Relaxed structures: TiAu

The amount of Na in TiAu was varied, by putting it in place of one Ti atom in cells of 40, 16 and 8 atoms. In each cell the atoms and the lattice relaxed.

TiAu (P4/nmm), relaxed in rev-vdW-DF2 (VASP):
{"group": "P4/nmm", "origin": 2, "cell": {"a": 3.327, "c": 6.062}, "sites": [["Au", "2c", 0.25, 0.25, 0.3597], ["Ti", "2c", 0.25, 0.25, 0.8652]]}

TiAu (P4/nmm), relaxed in revTPSS (VASP):
{"group": "P4/nmm", "origin": 2, "cell": {"a": 3.306, "c": 6.048}, "sites": [["Au", "2c", 0.25, 0.25, 0.3626], ["Ti", "2c", 0.25, 0.25, 0.8647]]}

TiAu (P4/nmm), relaxed in optB88-vdW (CP2K):
{"group": "P4/nmm", "origin": 2, "cell": {"a": 3.348, "c": 6.092}, "sites": [["Au", "2c", 0.25, 0.25, 0.3586], ["Ti", "2c", 0.25, 0.25, 0.8656]]}

Na substituting for Ti in TiAu (P4/nmm), 5% Na, relaxed in r2SCAN (our DFT code):
{"group": "I4", "cell": {"a": 10.599, "c": 12.095}, "sites": [["Au", "2a", 0, 0, 0.3227], ["Au", "2a", 0, 0, 0.8298], ["Au", "4b", 0, 0.5, 0.4685], ["Au", "8c", 0.0977, 0.2972, 0.8328], ["Au", "8c", 0.0986, 0.2993, 0.3285], ["Au", "8c", 0.0994, 0.8019, 0.468], ["Au", "8c", 0.1028, 0.7948, 0.9731], ["Na", "2a", 0, 0, 0.0782], ["Ti", "2a", 0, 0, 0.5813], ["Ti", "4b", 0, 0.5, 0.2185], ["Ti", "8c", 0.0986, 0.2989, 0.5819], ["Ti", "8c", 0.0997, 0.8008, 0.7187], ["Ti", "8c", 0.1018, 0.3042, 0.0806], ["Ti", "8c", 0.1038, 0.7926, 0.2198]]}

Na substituting for Ti in TiAu (P4/nmm), 5% Na, relaxed in PBEsol (our DFT code):
{"group": "I4", "cell": {"a": 10.527, "c": 11.96}, "sites": [["Au", "2a", 0, 0, 0.3248], ["Au", "2a", 0, 0, 0.8299], ["Au", "4b", 0, 0.5, 0.4683], ["Au", "8c", 0.0978, 0.2975, 0.8329], ["Au", "8c", 0.0985, 0.2992, 0.3289], ["Au", "8c", 0.0997, 0.8015, 0.468], ["Au", "8c", 0.1029, 0.7948, 0.9721], ["Na", "2a", 0, 0, 0.0792], ["Ti", "2a", 0, 0, 0.5816], ["Ti", "4b", 0, 0.5, 0.2183], ["Ti", "8c", 0.0985, 0.299, 0.5822], ["Ti", "8c", 0.0999, 0.8006, 0.7185], ["Ti", "8c", 0.1015, 0.3039, 0.0808], ["Ti", "8c", 0.1037, 0.7931, 0.2195]]}

Na substituting for Ti in TiAu (P4/nmm), 5% Na, relaxed in HSE06 (our DFT code):
{"group": "I4", "cell": {"a": 10.498, "c": 12.243}, "sites": [["Au", "2a", 0, 0, 0.3229], ["Au", "2a", 0, 0, 0.8312], ["Au", "4b", 0, 0.5, 0.468], ["Au", "8c", 0.0973, 0.297, 0.8334], ["Au", "8c", 0.099, 0.2995, 0.3288], ["Au", "8c", 0.0992, 0.8017, 0.467], ["Au", "8c", 0.1025, 0.7952, 0.9731], ["Na", "2a", 0, 0, 0.0804], ["Ti", "2a", 0, 0, 0.5817], ["Ti", "4b", 0, 0.5, 0.2173], ["Ti", "8c", 0.0986, 0.2987, 0.5829], ["Ti", "8c", 0.0995, 0.8015, 0.7174], ["Ti", "8c", 0.1023, 0.305, 0.0817], ["Ti", "8c", 0.1045, 0.791, 0.2192]]}

Na substituting for Ti in TiAu (P4/nmm), 12.5% Na, relaxed in r2SCAN (our DFT code):
{"group": "I4mm", "cell": {"a": 6.776, "c": 12.005}, "sites": [["Au", "2a", 0, 0, 0.4323], ["Au", "2a", 0, 0, 0.9221], ["Au", "4b", 0, 0.5, 0.4299], ["Au", "8c", 0.2442, 0.2442, 0.0706], ["Na", "2a", 0, 0, 0.6773], ["Ti", "2a", 0, 0, 0.1833], ["Ti", "4b", 0, 0.5, 0.1786], ["Ti", "8c", 0.243, 0.243, 0.3214]]}

Na substituting for Ti in TiAu (P4/nmm), 12.5% Na, relaxed in PBEsol (our DFT code):
{"group": "I4mm", "cell": {"a": 6.724, "c": 11.882}, "sites": [["Au", "2a", 0, 0, 0.4238], ["Au", "2a", 0, 0, 0.9324], ["Au", "4b", 0, 0.5, 0.4301], ["Au", "8c", 0.2441, 0.2441, 0.5698], ["Na", "2a", 0, 0, 0.1785], ["Ti", "2a", 0, 0, 0.6835], ["Ti", "4b", 0, 0.5, 0.179], ["Ti", "8c", 0.2431, 0.2431, 0.8211]]}

Na substituting for Ti in TiAu (P4/nmm), 12.5% Na, relaxed in HSE06 (our DFT code):
{"group": "I4mm", "cell": {"a": 6.718, "c": 12.14}, "sites": [["Au", "2a", 0, 0, 0.4328], ["Au", "2a", 0, 0, 0.9236], ["Au", "4b", 0, 0.5, 0.4305], ["Au", "8c", 0.2446, 0.2446, 0.0699], ["Na", "2a", 0, 0, 0.6784], ["Ti", "2a", 0, 0, 0.1846], ["Ti", "4b", 0, 0.5, 0.1797], ["Ti", "8c", 0.2429, 0.2429, 0.3201]]}

Na substituting for Ti in TiAu (P4/nmm), 25% Na, relaxed in r2SCAN (our DFT code):
8
Lattice="-3.4667 -3.4667 0 3.4667 -3.4667 0 -3.4667 0 5.8857" pbc="T T T"
Na -1.733 -3.467 0.869
Ti 1.733 -3.467 0.893
Au 0 -5.2 2.094
Au 0 -1.733 2.094
Au -5.2 -3.467 3.779
Au -1.733 -3.467 3.851
Ti -3.467 -5.2 4.981
Ti -3.467 -1.733 4.981

Na substituting for Ti in TiAu (P4/nmm), 25% Na, relaxed in PBEsol (our DFT code):
8
Lattice="-3.4301 -3.4301 0 3.4301 -3.4301 0 -3.4301 0 5.8454" pbc="T T T"
Na -1.715 -3.43 0.842
Ti 1.715 -3.43 0.873
Au 0 -5.145 2.097
Au 0 -1.715 2.097
Au -5.145 -3.43 3.731
Au -1.715 -3.43 3.817
Ti -3.43 -5.145 4.963
Ti -3.43 -1.715 4.963

Na substituting for Ti in TiAu (P4/nmm), 25% Na, relaxed in rev-vdW-DF2 (VASP):
8
Lattice="-3.4611 -3.4611 0 3.4611 -3.4611 0 -3.4611 0 5.8762" pbc="T T T"
Na -1.731 -3.461 0.854
Ti 1.731 -3.461 0.873
Au 0 -5.192 2.092
Au 0 -1.731 2.092
Au -5.192 -3.461 3.767
Au -1.731 -3.461 3.844
Ti -3.461 -5.192 4.991
Ti -3.461 -1.731 4.991

Na substituting for Ti in TiAu (P4/nmm), 25% Na, relaxed in revTPSS (VASP):
8
Lattice="-3.4257 -3.4257 0 3.4257 -3.4257 0 -3.4257 0 5.8876" pbc="T T T"
Na -1.713 -3.426 0.849
Ti 1.713 -3.426 0.871
Au 0 -5.139 2.122
Au 0 -1.713 2.122
Au -5.139 -3.426 3.747
Au -1.713 -3.426 3.828
Ti -3.426 -5.139 5.005
Ti -3.426 -1.713 5.005

Na substituting for Ti in TiAu (P4/nmm), 25% Na, relaxed in HSE06 (our DFT code):
8
Lattice="-3.4476 -3.4476 0 3.4476 -3.4476 0 -3.4476 0 5.9561" pbc="T T T"
Na -1.724 -3.448 0.876
Ti 1.724 -3.448 0.91
Au 0 -5.171 2.141
Au 0 -1.724 2.141
Au -5.171 -3.448 3.821
Au -1.724 -3.448 3.886
Ti -3.448 -5.171 5.025
Ti -3.448 -1.724 5.025

Na substituting for Ti in TiAu (P4/nmm), 25% Na, relaxed in optB88-vdW (CP2K):
8
Lattice="-3.4907 -3.4907 0 3.4907 -3.4907 0 -3.4907 0 5.8862" pbc="T T T"
Na -1.745 -3.491 0.861
Ti 1.745 -3.491 0.88
Au 0 -5.236 2.084
Au 0 -1.745 2.084
Au -5.236 -3.491 3.784
Au -1.745 -3.491 3.859
Ti -3.491 -5.236 4.996
Ti -3.491 -1.745 4.996
